Crystal record: NbPt2 (I4/mmm)

NbPt2 was built from TaPt2 (I4/mmm) by replacing Ta by Nb.

How was it computed?
We optimised the atoms and lattice with plane-wave r2SCAN in our DFT code, keeping the symmetry. For comparison we relaxed it with the hybrid HSE06 (our DFT code).

Computing times, on virtual CPUs of a shared AMD EPYC server
Method | k-points | One run
r2SCAN (our DFT code) | 11×11×11 | 22 s on 1 CPU
r2SCAN (VASP) | 11×11×11 | not given
SCAN (VASP) | 11×11×11 | not given
HSE06 (our DFT code) | 9×9×9 | 23 s on 4 CPUs
RPA@r2SCAN (VASP) | n/a | not given
PBEsol+DMFT (w2dynamics) | 18×18×18 | not given
One run is the wall time to compute the 3-atom cell from scratch, at fixed geometry with those k-points, plus any analysis of its bands, orbitals and charges, which differs between methods. The RPA's time for a cell covers about twenty starts of its program, on the primitive cell and several k-meshes, which count as one run. DMFT's k-points and times are for primitive cells, which can have fewer atoms, and one run covers its bands and all the iterations of its loop.

The plasma energy is the unscreened one, from the bands' slopes on the Fermi surface, which was sampled on a fine grid of its own, and not on the k-mesh. It is not the plasmon's energy, which is shifted by transitions between bands. Among metals that have been measured, Drude fits to optical data mostly come within 10% of such values for simple and noble metals. They are up to about 40% lower for transition metals and their compounds, and lower still for strongly correlated ones. The mean over directions is a root mean square. Spin-orbit coupling can matter with Pt: in tests on metals with 5d elements, it lowered the plasma energy by 5% typically and 17% at most. The product ρλ of resistivity and mean free path follows from the Fermi surface alone, which was sampled on a fine grid of its own, and not on the k-mesh. It assumes one mean free path λ for all electrons, and gives neither ρ nor λ by itself. The smaller it is, the less resistivity a thin film's or wire's surfaces add. As a guide to real films it is rough: among metals that have been measured, fits to resistivity against thickness match it for some, and are larger for most, at times tenfold. The mean over directions is a harmonic one. Spin-orbit coupling can matter with Pt: in tests on W and Pt, it raised ρλ by 10 to 25%. HSE06 tends to make a metal's bands too wide and its moments too large, so a GGA is often nearer to measurement.

Where are the atoms?
The crystal is tetragonal (I4/mmm). Its primitive cell in POSCAR format:
NbPt2
1.0
0 -3.4005 0
-3.4005 0 0
1.7002 -1.7002 -4.2123
Nb Pt
1 2
Direct
0 0 0
0.3374 0.6626 0.3252
0.6626 0.3374 0.6748

What does the calculation predict?
Method | Formation energy (eV/atom) | Volume per atom (Å³) | Drude plasma energy (mean over directions), in eV | Resistivity times mean free path, ρλ (mean over directions), in 10⁻¹⁶ Ω m²
r2SCAN | −0.748 | 16.24 | 4.70 | 13.5
HSE06 | −0.853 | 16.05 | n/a | n/a

It has no band gap in r2SCAN, and the states at the Fermi level are mainly Nb d and Pt d. It has none in HSE06 either. GAM in the program VASP disagrees on the formation energy, giving −0.517 eV/atom. Dynamical mean-field theory (PBEsol+DMFT in w2dynamics; U = 3 eV and J = 0.48 eV on Nb d) describes the paramagnet at 600 K. Such results depend on U and J. The paramagnet is a Fermi liquid. It has a mass enhancement of 1.1 and no large unscreened d moment.

What is known of its stability?
At 0 K, r2SCAN finds no imaginary vibration at the zone centre, though PBEsol in our DFT code finds an imaginary vibration in a supercell of 192 atoms, which may only come from too few k-points. The RPA's numerical error is about 5 meV per atom in a crystal with a clear gap and 15 in one without, or at times three times that, so it doesn't resolve smaller differences. In RPA@r2SCAN (VASP), at the r2SCAN geometry, this crystal's formation energy from the elements is −0.730 eV/atom.